Relaxed structures: ZrTiMo2C4

In ZrTiMo2C4, one Zr atom in 4 was replaced by Nb, Hf or Ta. All runs used one cell of 32 atoms, in which the atoms and the lattice relaxed.

ZrTiMo2C4 (P-1), relaxed in r2SCAN:
{"group": "P-1", "cell": {"a": 3.105, "b": 5.434, "c": 5.468, "alpha": 99.15, "beta": 90.01, "gamma": 106.6}, "sites": [["C", "2i", 0.123, 0.2461, 0.8841], ["C", "2i", 0.367, 0.7342, 0.6348], ["Mo", "2i", 0.2486, 0.497, 0.2285], ["Ti", "1d", 0.5, 0, 0], ["Zr", "1b", 0, 0, 0.5]]}

ZrTiMo2C4 (P-1), relaxed in PBEsol:
{"group": "P-1", "cell": {"a": 3.085, "b": 5.396, "c": 5.418, "alpha": 99.3, "beta": 90.02, "gamma": 106.61}, "sites": [["C", "2i", 0.123, 0.2461, 0.8843], ["C", "2i", 0.3665, 0.7332, 0.6333], ["Mo", "2i", 0.2496, 0.4992, 0.2315], ["Ti", "1d", 0.5, 0, 0], ["Zr", "1b", 0, 0, 0.5]]}

ZrTiMo2C4 (started in P-1), relaxed in HSE06:
{"group": "C2/m", "cell": {"a": 10.354, "b": 3.081, "c": 5.432, "beta": 99.46}, "sites": [["C", "4i", 0.1223, 0, 0.8842], ["C", "4i", 0.1338, 0.5, 0.3655], ["Mo", "4i", 0.2496, 0, 0.2267], ["Ti", "2b", 0, 0.5, 0], ["Zr", "2c", 0, 0, 0.5]]}

Nb substituting for Zr in ZrTiMo2C4 (P-1), 1 in 4, relaxed in r2SCAN:
{"group": "P-1", "cell": {"a": 6.966, "b": 7.045, "c": 8.256, "alpha": 74.65, "beta": 65.13, "gamma": 72.17}, "sites": [["C", "2i", 0.037, 0.2235, 0.4019], ["C", "2i", 0.1057, 0.657, 0.2145], ["C", "2i", 0.1415, 0.0927, 0.0424], ["C", "2i", 0.2118, 0.533, 0.8502], ["C", "2i", 0.2894, 0.9654, 0.6509], ["C", "2i", 0.3517, 0.4097, 0.4594], ["C", "2i", 0.3912, 0.8426, 0.2922], ["C", "2i", 0.4611, 0.2844, 0.1], ["Mo", "2i", 0.0518, 0.9508, 0.3247], ["Mo", "2i", 0.1964, 0.801, 0.9265], ["Mo", "2i", 0.3006, 0.6991, 0.5729], ["Mo", "2i", 0.4445, 0.5508, 0.1792], ["Nb", "1g", 0, 0.5, 0.5], ["Ti", "2i", 0.1249, 0.376, 0.1251], ["Ti", "2i", 0.373, 0.1256, 0.3757], ["Zr", "1d", 0.5, 0, 0], ["Zr", "2i", 0.2498, 0.2507, 0.7494]]}

Nb substituting for Zr in ZrTiMo2C4 (P-1), 1 in 4, relaxed in PBEsol:
{"group": "P-1", "cell": {"a": 6.918, "b": 6.979, "c": 8.196, "alpha": 74.75, "beta": 65.18, "gamma": 72.24}, "sites": [["C", "2i", 0.0371, 0.2228, 0.4017], ["C", "2i", 0.1057, 0.658, 0.2144], ["C", "2i", 0.1415, 0.0915, 0.0423], ["C", "2i", 0.2117, 0.533, 0.8503], ["C", "2i", 0.2896, 0.965, 0.6507], ["C", "2i", 0.352, 0.4102, 0.4596], ["C", "2i", 0.3912, 0.8415, 0.2919], ["C", "2i", 0.4608, 0.2844, 0.1001], ["Mo", "2i", 0.0519, 0.9492, 0.3237], ["Mo", "2i", 0.197, 0.8022, 0.9278], ["Mo", "2i", 0.302, 0.6964, 0.5722], ["Mo", "2i", 0.4454, 0.5529, 0.1791], ["Nb", "1g", 0, 0.5, 0.5], ["Ti", "2i", 0.1248, 0.376, 0.1252], ["Ti", "2i", 0.3734, 0.1256, 0.3755], ["Zr", "1d", 0.5, 0, 0], ["Zr", "2i", 0.2497, 0.2502, 0.7497]]}

Nb substituting for Zr in ZrTiMo2C4 (P-1), 1 in 4, relaxed in HSE06:
{"group": "P-1", "cell": {"a": 6.916, "b": 7.006, "c": 8.196, "alpha": 74.58, "beta": 65.15, "gamma": 72.11}, "sites": [["C", "2i", 0.0378, 0.224, 0.4015], ["C", "2i", 0.1065, 0.6576, 0.2143], ["C", "2i", 0.1405, 0.0917, 0.043], ["C", "2i", 0.2109, 0.5323, 0.8509], ["C", "2i", 0.2903, 0.9658, 0.6502], ["C", "2i", 0.3524, 0.4104, 0.4589], ["C", "2i", 0.3903, 0.8418, 0.2925], ["C", "2i", 0.4598, 0.2838, 0.1007], ["Mo", "2i", 0.0497, 0.9514, 0.3264], ["Mo", "2i", 0.1989, 0.8002, 0.9256], ["Mo", "2i", 0.2993, 0.6991, 0.5747], ["Mo", "2i", 0.4472, 0.5507, 0.1768], ["Nb", "1g", 0, 0.5, 0.5], ["Ti", "2i", 0.1246, 0.3759, 0.1252], ["Ti", "2i", 0.3733, 0.1257, 0.3755], ["Zr", "1d", 0.5, 0, 0], ["Zr", "2i", 0.2498, 0.2505, 0.7496]]}

Hf substituting for Zr in ZrTiMo2C4 (P-1), 1 in 4, relaxed in r2SCAN:
{"group": "P-1", "cell": {"a": 6.982, "b": 7.062, "c": 8.266, "alpha": 74.64, "beta": 65.24, "gamma": 72.09}, "sites": [["C", "2i", 0.0375, 0.2178, 0.4011], ["C", "2i", 0.1075, 0.6566, 0.2102], ["C", "2i", 0.1414, 0.0927, 0.0422], ["C", "2i", 0.212, 0.5342, 0.8497], ["C", "2i", 0.2883, 0.9653, 0.6504], ["C", "2i", 0.3559, 0.4081, 0.4585], ["C", "2i", 0.3916, 0.8429, 0.2921], ["C", "2i", 0.4618, 0.2844, 0.0997], ["Hf", "1g", 0, 0.5, 0.5], ["Mo", "2i", 0.0535, 0.9495, 0.3224], ["Mo", "2i", 0.1962, 0.8007, 0.9282], ["Mo", "2i", 0.304, 0.6989, 0.5718], ["Mo", "2i", 0.4458, 0.5511, 0.1782], ["Ti", "2i", 0.1248, 0.3751, 0.1255], ["Ti", "2i", 0.3745, 0.1255, 0.3752], ["Zr", "1d", 0.5, 0, 0], ["Zr", "2i", 0.2497, 0.25, 0.7499]]}

Hf substituting for Zr in ZrTiMo2C4 (P-1), 1 in 4, relaxed in PBEsol:
{"group": "P-1", "cell": {"a": 6.935, "b": 6.996, "c": 8.205, "alpha": 74.78, "beta": 65.26, "gamma": 72.15}, "sites": [["C", "2i", 0.0377, 0.2173, 0.4009], ["C", "2i", 0.1075, 0.6577, 0.2103], ["C", "2i", 0.1415, 0.0917, 0.0419], ["C", "2i", 0.2118, 0.5343, 0.8499], ["C", "2i", 0.2884, 0.9652, 0.6502], ["C", "2i", 0.3561, 0.4089, 0.4587], ["C", "2i", 0.3916, 0.8418, 0.2918], ["C", "2i", 0.4616, 0.2845, 0.0998], ["Hf", "1g", 0, 0.5, 0.5], ["Mo", "2i", 0.0535, 0.9475, 0.3216], ["Mo", "2i", 0.1963, 0.8027, 0.929], ["Mo", "2i", 0.3044, 0.6966, 0.5712], ["Mo", "2i", 0.4461, 0.5532, 0.1787], ["Ti", "2i", 0.1248, 0.3751, 0.1254], ["Ti", "2i", 0.3746, 0.1255, 0.3751], ["Zr", "1d", 0.5, 0, 0], ["Zr", "2i", 0.2497, 0.2499, 0.75]]}

Hf substituting for Zr in ZrTiMo2C4 (P-1), 1 in 4, relaxed in HSE06:
{"group": "P-1", "cell": {"a": 6.935, "b": 7.027, "c": 8.209, "alpha": 74.56, "beta": 65.26, "gamma": 72.01}, "sites": [["C", "2i", 0.0388, 0.2177, 0.4001], ["C", "2i", 0.1088, 0.6577, 0.2089], ["C", "2i", 0.1404, 0.0919, 0.0427], ["C", "2i", 0.2109, 0.5337, 0.8504], ["C", "2i", 0.2894, 0.966, 0.6496], ["C", "2i", 0.3578, 0.4086, 0.4577], ["C", "2i", 0.3906, 0.842, 0.2926], ["C", "2i", 0.4606, 0.2839, 0.1005], ["Hf", "1g", 0, 0.5, 0.5], ["Mo", "2i", 0.0515, 0.9497, 0.3242], ["Mo", "2i", 0.1984, 0.8005, 0.9264], ["Mo", "2i", 0.302, 0.6992, 0.5739], ["Mo", "2i", 0.4482, 0.5509, 0.176], ["Ti", "2i", 0.1248, 0.3751, 0.1254], ["Ti", "2i", 0.3747, 0.1254, 0.375], ["Zr", "1d", 0.5, 0, 0], ["Zr", "2i", 0.2497, 0.25, 0.7499]]}

Ta substituting for Zr in ZrTiMo2C4 (P-1), 1 in 4, relaxed in r2SCAN:
{"group": "P-1", "cell": {"a": 6.965, "b": 7.047, "c": 8.253, "alpha": 74.63, "beta": 65.1, "gamma": 72.14}, "sites": [["C", "2i", 0.0367, 0.2248, 0.4025], ["C", "2i", 0.1049, 0.6563, 0.2162], ["C", "2i", 0.1413, 0.0925, 0.0427], ["C", "2i", 0.2119, 0.5328, 0.8502], ["C", "2i", 0.2895, 0.9653, 0.6509], ["C", "2i", 0.3498, 0.4101, 0.4598], ["C", "2i", 0.3911, 0.8426, 0.2922], ["C", "2i", 0.4609, 0.2842, 0.1], ["Mo", "2i", 0.0511, 0.952, 0.3248], ["Mo", "2i", 0.1969, 0.8003, 0.9272], ["Mo", "2i", 0.3016, 0.6989, 0.5731], ["Mo", "2i", 0.4455, 0.5509, 0.178], ["Ta", "1g", 0, 0.5, 0.5], ["Ti", "2i", 0.1245, 0.3759, 0.1253], ["Ti", "2i", 0.3735, 0.1258, 0.3754], ["Zr", "1d", 0.5, 0, 0], ["Zr", "2i", 0.2497, 0.2502, 0.7497]]}

Ta substituting for Zr in ZrTiMo2C4 (P-1), 1 in 4, relaxed in PBEsol:
{"group": "P-1", "cell": {"a": 6.917, "b": 6.981, "c": 8.195, "alpha": 74.73, "beta": 65.16, "gamma": 72.22}, "sites": [["C", "2i", 0.0367, 0.2238, 0.4022], ["C", "2i", 0.1052, 0.6575, 0.2157], ["C", "2i", 0.1414, 0.0914, 0.0424], ["C", "2i", 0.2116, 0.5328, 0.8504], ["C", "2i", 0.2897, 0.965, 0.6507], ["C", "2i", 0.3505, 0.4105, 0.4599], ["C", "2i", 0.3911, 0.8415, 0.292], ["C", "2i", 0.4607, 0.2843, 0.1001], ["Mo", "2i", 0.0513, 0.9502, 0.3238], ["Mo", "2i", 0.1972, 0.8017, 0.9283], ["Mo", "2i", 0.3032, 0.6962, 0.5726], ["Mo", "2i", 0.4463, 0.5528, 0.1783], ["Ta", "1g", 0, 0.5, 0.5], ["Ti", "2i", 0.1245, 0.3759, 0.1253], ["Ti", "2i", 0.3738, 0.1256, 0.3753], ["Zr", "1d", 0.5, 0, 0], ["Zr", "2i", 0.2497, 0.2498, 0.75]]}
